Relaxed structures: Ga3PAs2

In Ga3PAs2, one P atom in 4 was replaced by C, S or Sn. All runs used one cell of 24 atoms, in which the atoms and the lattice relaxed.

C substituting for P in Ga3PAs2 (P3m1), 1 in 4, relaxed in PBEsol (VASP):
{"group": "P3m1", "cell": {"a": 7.764, "c": 9.616}, "sites": [["As", "1b", "1/3", "2/3", 0.7521], ["As", "1c", "2/3", "1/3", 0.4205], ["As", "3d", 0.162, 0.3241, 0.4097], ["As", "3d", 0.3287, 0.1643, 0.7619], ["C", "1a", 0, 0, 0.0832], ["Ga", "1a", 0, 0, 0.2907], ["Ga", "1b", "1/3", "2/3", 0.0112], ["Ga", "1c", "2/3", "1/3", 0.6756], ["Ga", "3d", 0.0014, 0.5007, 0.3229], ["Ga", "3d", 0.1648, 0.3295, 0.662], ["Ga", "3d", 0.2921, 0.146, 0.0184], ["P", "3d", 0.5022, 0.0044, 0.0806]]}

S substituting for P in Ga3PAs2 (P3m1), 1 in 4, relaxed in PBEsol (VASP):
{"group": "P3m1", "cell": {"a": 7.953, "c": 9.66}, "sites": [["As", "1b", "1/3", "2/3", 0.7514], ["As", "1c", "2/3", "1/3", 0.4136], ["As", "3d", 0.1674, 0.3347, 0.4122], ["As", "3d", 0.3327, 0.1664, 0.7534], ["Ga", "1a", 0, 0, 0.3323], ["Ga", "1b", "1/3", "2/3", 0.0054], ["Ga", "1c", "2/3", "1/3", 0.6684], ["Ga", "3d", 0.1666, 0.3331, 0.6667], ["Ga", "3d", 0.3449, 0.1725, 0.0066], ["Ga", "3d", 0.5008, 0.0017, 0.3265], ["P", "3d", 0.0005, 0.5002, 0.0828], ["S", "1a", 0, 0, 0.0847]]}

Sn substituting for P in Ga3PAs2 (P3m1), 1 in 4, relaxed in PBEsol (VASP):
{"group": "P3m1", "cell": {"a": 7.957, "c": 9.831}, "sites": [["As", "1b", "1/3", "2/3", 0.7604], ["As", "1c", "2/3", "1/3", 0.4062], ["As", "3d", 0.1691, 0.3382, 0.4206], ["As", "3d", 0.3396, 0.1698, 0.7486], ["Ga", "1a", 0, 0, 0.3455], ["Ga", "1b", "1/3", "2/3", 0.0081], ["Ga", "1c", "2/3", "1/3", 0.6534], ["Ga", "3d", 0.0013, 0.5006, 0.3258], ["Ga", "3d", 0.1687, 0.3375, 0.6701], ["Ga", "3d", 0.3522, 0.1761, 0.9977], ["P", "3d", 0.0001, 0.5, 0.0837], ["Sn", "1a", 0, 0, 0.0871]]}
